Relaxed structures: WSSe

One point defect at a time was put into WSSe: S vacancy (site 2 of 4); Se vacancy (site 4 of 4). The perfect cell has 24 atoms. Its lattice was held, and the atoms relaxed.

WSSe (Pm), relaxed in r2SCAN+D3(BJ) (VASP):
{"group": "Pm", "cell": {"a": 5.595, "b": 3.233, "c": 12.78, "beta": 90.0}, "sites": [["S", "1a", 0.3311, 0, 0.1236], ["S", "1a", 0.3322, 0, 0.3655], ["S", "1b", 0.1679, 0.5, 0.8745], ["S", "1b", 0.8329, 0.5, 0.1263], ["Se", "1a", 0.667, 0, 0.6237], ["Se", "1a", 0.6679, 0, 0.8873], ["Se", "1b", 0.1689, 0.5, 0.621], ["Se", "1b", 0.832, 0.5, 0.378], ["W", "1a", 0.3314, 0, 0.7551], ["W", "1a", 0.6623, 0, 0.2449], ["W", "1b", 0.1685, 0.5, 0.2451], ["W", "1b", 0.8377, 0.5, 0.7549]]}

WSSe (Pm), relaxed in rev-vdW-DF2 (VASP):
{"group": "Pm", "cell": {"a": 5.599, "b": 3.235, "c": 12.795, "beta": 90.01}, "sites": [["S", "1a", 0.1679, 0, 0.8757], ["S", "1a", 0.833, 0, 0.1252], ["S", "1b", 0.3309, 0.5, 0.1226], ["S", "1b", 0.3323, 0.5, 0.3667], ["Se", "1a", 0.169, 0, 0.6194], ["Se", "1a", 0.832, 0, 0.3796], ["Se", "1b", 0.6669, 0.5, 0.622], ["Se", "1b", 0.668, 0.5, 0.8887], ["W", "1a", 0.1685, 0, 0.2452], ["W", "1a", 0.8377, 0, 0.7548], ["W", "1b", 0.3315, 0.5, 0.7551], ["W", "1b", 0.6624, 0.5, 0.2449]]}

A neutral S vacancy (site 2 of 4) in WSSe (Pm), 24-atom cell, relaxed in r2SCAN+D3(BJ) (VASP):
23
Lattice="-5.5952 3.2326 -0.0002 5.5952 3.2326 0.0002 -0.0005 -3.2326 -12.7805" pbc="T T T"
S 0.943 -1.616 -11.168
S -1.843 -0.002 -11.204
S 3.753 0.002 -11.204
S 0.944 1.616 -11.171
W -3.697 0 -9.654
W 1.898 0 -9.654
W -0.934 1.616 -9.651
W -0.934 -1.616 -9.649
S -1.851 0 -8.113
S -1.851 3.233 -8.113
Se -4.646 1.616 -7.951
Se 0.949 1.616 -7.953
Se -0.959 1.616 -4.886
Se 1.866 0.027 -4.779
Se 4.611 1.616 -4.815
Se 1.866 3.206 -4.779
W 0.82 1.616 -3.134
W -1.826 3.176 -3.134
W 3.769 3.29 -3.134
W 0.9 4.849 -3.122
S -0.944 4.849 -1.614
Se -3.749 3.231 -1.448
Se 1.846 3.235 -1.448

A neutral S vacancy (site 2 of 4) in WSSe (Pm), 24-atom cell, relaxed in rev-vdW-DF2 (VASP):
23
Lattice="-5.5985 3.2349 -0.0004 5.5985 3.2349 0.0004 -0.0009 -3.2349 -12.7947" pbc="T T T"
S 0.942 -1.617 -11.194
S -1.844 -0.002 -11.229
S 3.755 0.002 -11.228
S 0.943 1.617 -11.196
W -0.935 -1.617 -9.659
W -3.7 0 -9.665
W 1.898 0 -9.664
W -0.935 1.617 -9.661
S -1.853 0 -8.106
S -1.853 3.235 -8.106
Se -4.649 1.617 -7.94
Se 0.949 1.617 -7.942
Se -0.96 1.617 -4.918
Se 1.867 0.027 -4.802
Se 4.614 1.617 -4.838
Se 1.867 3.208 -4.802
W 0.817 1.617 -3.137
W -1.825 3.174 -3.137
W 3.774 3.295 -3.137
W 0.901 4.852 -3.125
S -0.944 4.852 -1.602
Se -3.751 3.233 -1.431
Se 1.848 3.237 -1.431

A neutral Se vacancy (site 4 of 4) in WSSe (Pm), 24-atom cell, relaxed in r2SCAN+D3(BJ) (VASP):
23
Lattice="-5.5952 3.2326 -0.0002 5.5952 3.2326 0.0002 -0.0005 -3.2326 -12.7805" pbc="T T T"
S 0.917 -1.616 -11.153
S -1.873 -0.001 -11.188
S 3.722 0.001 -11.188
S 0.916 1.616 -11.155
W -0.962 -1.616 -9.635
W -3.726 -0.001 -9.636
W 1.869 0.001 -9.636
W -0.963 1.616 -9.638
S -1.878 0.001 -8.098
S -1.878 3.231 -8.098
Se -4.674 1.616 -7.937
Se 0.913 1.616 -7.934
Se 4.679 1.616 -4.852
Se 1.883 -0.003 -4.815
Se 1.883 3.236 -4.815
W 0.93 4.849 -3.15
W 0.841 1.616 -3.137
W -1.788 3.161 -3.139
W 3.807 3.305 -3.138
S -0.922 1.616 -1.55
S -0.953 4.849 -1.646
Se 1.896 3.206 -1.482
Se -3.699 3.259 -1.482

A neutral Se vacancy (site 4 of 4) in WSSe (Pm), 24-atom cell, relaxed in rev-vdW-DF2 (VASP):
23
Lattice="-5.5985 3.2349 -0.0004 5.5985 3.2349 0.0004 -0.0009 -3.2349 -12.7947" pbc="T T T"
S 0.917 -1.617 -11.182
S -1.874 -0.001 -11.217
S 3.725 0.001 -11.216
S 0.916 1.617 -11.184
W -0.964 1.617 -9.651
W -0.963 -1.617 -9.647
W -3.729 -0.001 -9.65
W 1.87 0.001 -9.649
S -1.879 0.001 -8.095
S -1.879 3.233 -8.095
Se -4.677 1.617 -7.929
Se 0.913 1.617 -7.926
Se 4.68 1.617 -4.875
Se 1.884 -0.003 -4.838
Se 1.884 3.238 -4.838
W 0.93 4.852 -3.154
W 0.837 1.617 -3.142
W -1.788 3.16 -3.142
W 3.811 3.31 -3.141
S -0.954 4.852 -1.634
S -0.922 1.617 -1.531
Se 1.897 3.209 -1.465
Se -3.701 3.261 -1.466
